Relaxed structures: CuInS2

In CuInS2, one Cu atom in 8 was replaced by Ag or Pb. All runs used one cell of 32 atoms, in which the atoms and the lattice relaxed.

CuInS2 (I-42d), relaxed in PBEsol (Quantum ESPRESSO):
{"group": "I-42d", "cell": {"a": 5.481, "c": 11.022}, "sites": [["Cu", "4a", 0, 0, 0], ["In", "4b", 0, 0, 0.5], ["S", "8d", 0.2175, 0.25, 0.125]]}

Pb substituting for Cu in CuInS2 (I-42d), 1 in 8, relaxed in PBEsol (Quantum ESPRESSO):
{"group": "I-4", "cell": {"a": 7.872, "c": 22.467}, "sites": [["Cu", "2a", 0, 0, 0], ["Cu", "2b", 0, 0, 0.5], ["Cu", "2c", 0, 0.5, 0.25], ["Cu", "8g", 0.2343, 0.2541, 0.3795], ["In", "4e", 0, 0, 0.252], ["In", "4f", 0, 0.5, 0.507], ["In", "8g", 0.2346, 0.7385, 0.3802], ["Pb", "2d", 0, 0.5, 0.75], ["S", "8g", 0.0133, 0.7724, 0.5636], ["S", "8g", 0.0155, 0.2264, 0.8275], ["S", "8g", 0.0169, 0.2721, 0.3124], ["S", "8g", 0.0196, 0.758, 0.0566]]}
